Relaxed structures: TlAuSe

In TlAuSe, one Se atom in 12 was replaced by Cl or As. All runs used one cell of 36 atoms, in which the atoms and the lattice relaxed.

Cl substituting for Se in TlAuSe (C2/m), 1 in 12, relaxed in r2SCAN:
36
Lattice="0 9.1258 -5.5865 0 9.1297 5.5931 10.0236 4.5648 2.7966" pbc="T T T"
Au 4.989 11.404 -4.187
Se 0 6.954 -3.144
Tl 3.376 9.107 -2.783
Cl 0 11.414 -2.424
Se 6.668 11.421 -2.409
Au 1.691 6.858 -1.374
Au 1.68 15.958 -1.392
Au 5.035 15.969 -1.39
Se 3.348 11.417 -0.412
Tl 0 4.569 -0.131
Tl 6.661 9.152 -0.033
Tl 6.648 13.672 0.014
Tl 0 9.002 0.222
Tl 0 13.826 0.237
Se 3.372 6.832 0.403
Se 3.355 15.986 0.388
Au 1.598 2.283 1.356
Au 1.684 11.408 1.376
Au 5.001 11.416 1.393
Au 8.333 11.422 1.423
Au 8.343 20.523 1.405
Se 0 6.737 2.417
Se 6.744 6.845 2.443
Se 6.676 15.982 2.385
Tl 3.378 4.581 2.805
Tl 3.365 9.111 2.764
Tl 3.363 13.717 2.763
Se 0 11.399 3.155
Se 6.651 11.397 3.2
Au 8.425 6.848 4.153
Au 5.023 15.981 4.19
Au 8.34 15.973 4.173
Se 3.28 11.41 5.24
Tl 0 9.114 5.472
Tl 6.645 9.146 5.602
Tl 6.659 13.676 5.56

Cl substituting for Se in TlAuSe (C2/m), 1 in 12, relaxed in PBEsol:
36
Lattice="0 8.9288 -5.6521 0 8.9348 5.6622 9.4217 4.4674 2.8311" pbc="T T T"
Se 0 6.812 -3.247
Tl 3.175 8.924 -2.829
Cl 0 11.164 -2.411
Se 6.279 11.168 -2.356
Au 1.595 6.719 -1.392
Au 4.711 6.709 -1.407
Au 1.577 15.608 -1.406
Au 4.706 15.621 -1.407
Se 3.167 11.177 -0.476
Tl 0 4.471 -0.119
Tl 6.266 8.951 -0.013
Tl 6.247 13.391 0.002
Tl 0 8.816 0.206
Tl 0 13.526 0.229
Se 3.164 6.69 0.489
Se 3.143 15.635 0.475
Au 1.502 2.231 1.359
Au 1.59 11.166 1.392
Au 4.71 11.177 1.424
Au 7.827 11.186 1.439
Au 4.716 20.088 1.424
Au 7.845 20.075 1.425
Se 0 6.589 2.375
Se 6.314 6.699 2.402
Se 6.255 15.644 2.355
Tl 3.166 4.468 2.821
Tl 3.147 8.924 2.816
Tl 3.155 13.418 2.818
Se 0 11.15 3.258
Se 6.257 11.157 3.32
Au 7.92 6.698 4.191
Au 7.832 15.633 4.223
Se 3.107 11.166 5.233
Tl 0 8.915 5.566
Tl 6.274 13.391 5.647
Tl 6.255 8.936 5.652

As substituting for Se in TlAuSe (C2/m), 1 in 12, relaxed in r2SCAN:
36
Lattice="0 9.1376 -5.5297 0 9.1299 5.5167 10.1768 4.5649 2.7584" pbc="T T T"
Au 1.681 11.422 -4.064
Se 0 6.813 -3.212
Tl 3.369 9.154 -2.758
Tl 3.379 13.702 -2.765
Se 6.774 11.438 -2.409
As 0 11.379 -2.321
Au 1.667 6.813 -1.424
Au 5.049 6.86 -1.375
Au 8.496 15.987 -1.306
Se 3.422 11.423 -0.369
Tl 0 13.648 -0.11
Tl 0 0.041 0.006
Tl 0 4.522 0.012
Tl 0 9.128 -0.038
Tl 6.768 9.122 -0.011
Tl 6.808 13.718 0.001
Tl 6.798 18.267 -0.006
Se 3.403 16.003 0.349
Se 3.332 6.847 0.365
Au 8.509 11.378 1.334
Au 5.073 2.29 1.366
Au 1.702 11.414 1.365
Au 5.128 11.425 1.384
Se 0 6.85 2.373
Se 6.818 6.866 2.384
Se 6.755 15.988 2.39
Tl 3.409 13.687 2.747
Tl 3.42 9.157 2.774
Se 0 11.414 3.116
Se 6.845 11.411 3.124
Au 1.694 6.872 4.134
Au 5.104 6.855 4.124
Au 8.475 15.979 4.124
Se 3.358 11.43 5.142
Tl 6.757 13.722 5.533
Au 8.482 11.437 6.893

As substituting for Se in TlAuSe (C2/m), 1 in 12, relaxed in PBEsol:
36
Lattice="0 8.8945 -5.5491 0 8.8856 5.5338 9.6786 4.4428 2.7669" pbc="T T T"
Au 1.605 11.122 -4.069
Se 0 6.608 -3.299
Tl 3.202 8.896 -2.77
Tl 3.217 13.347 -2.768
Se 6.436 11.126 -2.355
As 0 11.081 -2.248
Au 1.58 6.616 -1.433
Au 4.801 6.673 -1.389
Au 8.073 15.565 -1.302
Se 3.243 11.111 -0.441
Tl 0 13.304 -0.116
Tl 0 0.053 0.013
Tl 0 4.409 0.036
Tl 0 8.875 -0.048
Tl 6.433 8.867 -0.016
Tl 6.477 13.338 -0.003
Tl 6.462 17.79 -0.001
Se 3.163 6.665 0.425
Se 3.243 15.569 0.412
Au 8.099 11.059 1.333
Au 4.814 2.224 1.369
Au 1.607 11.109 1.367
Au 4.877 11.116 1.378
Se 0 6.705 2.312
Se 6.499 6.68 2.322
Se 6.435 15.554 2.326
Tl 3.257 8.915 2.78
Tl 3.245 13.31 2.751
Se 0 11.12 3.2
Se 6.515 11.108 3.192
Au 1.61 6.705 4.15
Au 4.865 6.667 4.136
Au 8.071 15.552 4.134
Se 3.18 11.123 5.089
Tl 6.422 13.357 5.547
Au 8.068 11.148 6.917
